Relaxed structures: MgV2O4

In MgV2O4, one V atom in 8 was replaced by Li or Zn. All runs used one cell of 28 atoms, in which the atoms and the lattice relaxed.

MgV2O4 (I41/amd), spin-polarized, relaxed in r2SCAN+D3(BJ)-ATM:
{"group": "I4_1/amd", "origin": 2, "cell": {"a": 5.839, "c": 8.557}, "sites": [["Mg", "4a", 0, 0.25, 0.875], ["O", "16h", 0, 0.0165, 0.2614], ["V", "8d", 0, 0, 0.5]]}

Li substituting for V in MgV2O4 (I41/amd), 1 in 8, spin-polarized, relaxed in r2SCAN:
{"group": "P2/m", "cell": {"a": 5.905, "b": 5.812, "c": 8.497, "beta": 90.69}, "sites": [["Li", "1d", 0.5, 0, 0], ["Mg", "2m", 0.2515, 0, 0.6209], ["Mg", "2n", 0.2515, 0.5, 0.8781], ["O", "2m", 0.0062, 0, 0.2409], ["O", "2m", 0.4702, 0, 0.2551], ["O", "2n", 0.0285, 0.5, 0.258], ["O", "2n", 0.4826, 0.5, 0.2623], ["O", "4o", 0.2399, 0.2359, 0.0197], ["O", "4o", 0.246, 0.2679, 0.4846], ["V", "1a", 0, 0, 0], ["V", "1f", 0, 0.5, 0.5], ["V", "1h", 0.5, 0.5, 0.5], ["V", "4o", 0.2484, 0.2388, 0.2433]]}

Li substituting for V in MgV2O4 (I41/amd), 1 in 8, spin-polarized, relaxed in PBEsol (doubtful):
{"group": "P2/m", "cell": {"a": 5.945, "b": 5.687, "c": 8.316, "beta": 92.99}, "sites": [["Li", "1d", 0.5, 0, 0], ["Mg", "2m", 0.2653, 0, 0.6173], ["Mg", "2n", 0.2717, 0.5, 0.8657], ["O", "2m", 0.0188, 0, 0.7575], ["O", "2m", 0.4639, 0, 0.2501], ["O", "2n", 0.0156, 0.5, 0.2581], ["O", "2n", 0.4584, 0.5, 0.2592], ["O", "4o", 0.2402, 0.2382, 0.0128], ["O", "4o", 0.2471, 0.2685, 0.4778], ["V", "1a", 0, 0, 0], ["V", "1f", 0, 0.5, 0.5], ["V", "1h", 0.5, 0.5, 0.5], ["V", "4o", 0.2268, 0.2215, 0.2315]]}

Li substituting for V in MgV2O4 (I41/amd), 1 in 8, spin-polarized, relaxed in r2SCAN+D3(BJ)-ATM:
{"group": "P2/m", "cell": {"a": 5.888, "b": 5.798, "c": 8.478, "beta": 90.68}, "sites": [["Li", "1d", 0.5, 0, 0], ["Mg", "2m", 0.2517, 0, 0.6209], ["Mg", "2n", 0.2516, 0.5, 0.8779], ["O", "2m", 0.0058, 0, 0.2409], ["O", "2m", 0.471, 0, 0.2544], ["O", "2n", 0.0282, 0.5, 0.258], ["O", "2n", 0.4827, 0.5, 0.2622], ["O", "4o", 0.2405, 0.2359, 0.0193], ["O", "4o", 0.2461, 0.2674, 0.4845], ["V", "1a", 0, 0, 0], ["V", "1f", 0, 0.5, 0.5], ["V", "1h", 0.5, 0.5, 0.5], ["V", "4o", 0.2485, 0.2387, 0.243]]}

Zn substituting for V in MgV2O4 (I41/amd), 1 in 8, spin-polarized, relaxed in r2SCAN:
{"group": "P2/m", "cell": {"a": 5.921, "b": 5.874, "c": 8.515, "beta": 90.6}, "sites": [["Mg", "2m", 0.2531, 0, 0.623], ["Mg", "2n", 0.2519, 0.5, 0.8771], ["O", "2m", 0.0095, 0, 0.2409], ["O", "2m", 0.4685, 0, 0.2525], ["O", "2n", 0.0217, 0.5, 0.2584], ["O", "2n", 0.4822, 0.5, 0.2636], ["O", "4o", 0.241, 0.2352, 0.0159], ["O", "4o", 0.2463, 0.2694, 0.488], ["V", "1a", 0, 0, 0], ["V", "1f", 0, 0.5, 0.5], ["V", "1h", 0.5, 0.5, 0.5], ["V", "4o", 0.2452, 0.247, 0.2494], ["Zn", "1d", 0.5, 0, 0]]}

Zn substituting for V in MgV2O4 (I41/amd), 1 in 8, spin-polarized, relaxed in PBEsol:
{"group": "P2/m", "cell": {"a": 5.904, "b": 5.815, "c": 8.429, "beta": 91.02}, "sites": [["Mg", "2m", 0.2572, 0, 0.6295], ["Mg", "2n", 0.2564, 0.5, 0.8804], ["O", "2m", 0.0166, 0, 0.2426], ["O", "2m", 0.4596, 0, 0.2495], ["O", "2n", 0.0068, 0.5, 0.261], ["O", "2n", 0.4818, 0.5, 0.2601], ["O", "4o", 0.2373, 0.2357, 0.0177], ["O", "4o", 0.2491, 0.2699, 0.492], ["V", "1a", 0, 0, 0], ["V", "1f", 0, 0.5, 0.5], ["V", "1h", 0.5, 0.5, 0.5], ["V", "4o", 0.2418, 0.2599, 0.254], ["Zn", "1d", 0.5, 0, 0]]}

Zn substituting for V in MgV2O4 (I41/amd), 1 in 8, spin-polarized, relaxed in r2SCAN+D3(BJ)-ATM:
{"group": "P2/m", "cell": {"a": 5.906, "b": 5.856, "c": 8.498, "beta": 90.61}, "sites": [["Mg", "2m", 0.2532, 0, 0.6231], ["Mg", "2n", 0.2523, 0.5, 0.8769], ["O", "2m", 0.0089, 0, 0.241], ["O", "2m", 0.469, 0, 0.2522], ["O", "2n", 0.0214, 0.5, 0.2584], ["O", "2n", 0.482, 0.5, 0.2635], ["O", "4o", 0.2411, 0.2354, 0.0158], ["O", "4o", 0.2464, 0.2689, 0.4881], ["V", "1a", 0, 0, 0], ["V", "1f", 0, 0.5, 0.5], ["V", "1h", 0.5, 0.5, 0.5], ["V", "4o", 0.245, 0.2467, 0.2495], ["Zn", "1d", 0.5, 0, 0]]}
